Computed properties of InAl2P2Sb (I-4m2)

The starting structure is that of AlP (F-43m), with 1/3 of the Al replaced by In and 1/3 of the P replaced by Sb in one ordered arrangement.

How was it computed?
The geometry is from PBEsol (VASP, 520 eV cutoff) under symmetry constraints. Single-point runs followed with G0W0@PBE (VASP). Values from the machine-learned potential PET-OMAD-S follow a separate relaxation.

Computing times, on virtual CPUs of a shared server
Method | k-points | One run
PBEsol (VASP) | 7×7×7 | not given
rSCAN (GPAW) | 7×7×7 | 14 min on 8 CPUs
HSE06 (PySCF) | 4×4×4 | not given
G0W0@PBE (VASP) | 3×3×3 | not given
PET-OMAD-S | n/a | under 1 s on 1 CPU
One run is the wall time to compute the 6-atom cell from scratch, at fixed geometry with those k-points, plus any analysis of its bands, orbitals and charges, which differs between methods.

The G0W0@PBE gap is rough, as its k-mesh is coarse. The formation energy's elemental references include orthorhombic P. For the thermal conductivity, force constants were fitted to randomly displaced supercells, with k-meshes of their own, for the phonons' Boltzmann equation with three-phonon, four-phonon and isotope scattering. The crystal is perfect, ordered and at its 0 K volume, and conduction by electrons is left out. With PBEsol, half of 51 measured crystals came within a fifth and nine in ten within a factor of 1.7, not counting the softest and most anharmonic, for which no value is given. A random alloy can conduct several times less than an ordered one. A learned potential lacks long-range dipole forces, and is typically 10 to 25% from DFT.

Where are the atoms?
Tetragonal, I-4m2 (No. 119), with a = 4.120 Å, c = 17.535 Å
Al 4e (0, 0, 0.1577)
P 4f (1/2, 0, 0.0858)
In 2b (0, 0, 1/2)
Sb 2c (0, 1/2, 1/4)

What does the calculation predict?
Method | Band gap (eV) | Formation energy (eV/atom) | Volume per atom (Å³) | Mean lattice thermal conductivity at 300 K (W/(m K))
PBEsol | 0.87 | −0.254 | 24.80 | 23.8
G0W0@PBE | 1.60 | n/a | n/a | n/a
PET-OMAD-S | n/a | −0.261 | 24.72 | 23.1

In PBEsol the gap is direct; the valence edge is mainly Sb p and P p; the conduction edge is mainly P s and Al s.

What is known of its stability?
At 0 K, PBEsol finds no imaginary vibration at the zone centre.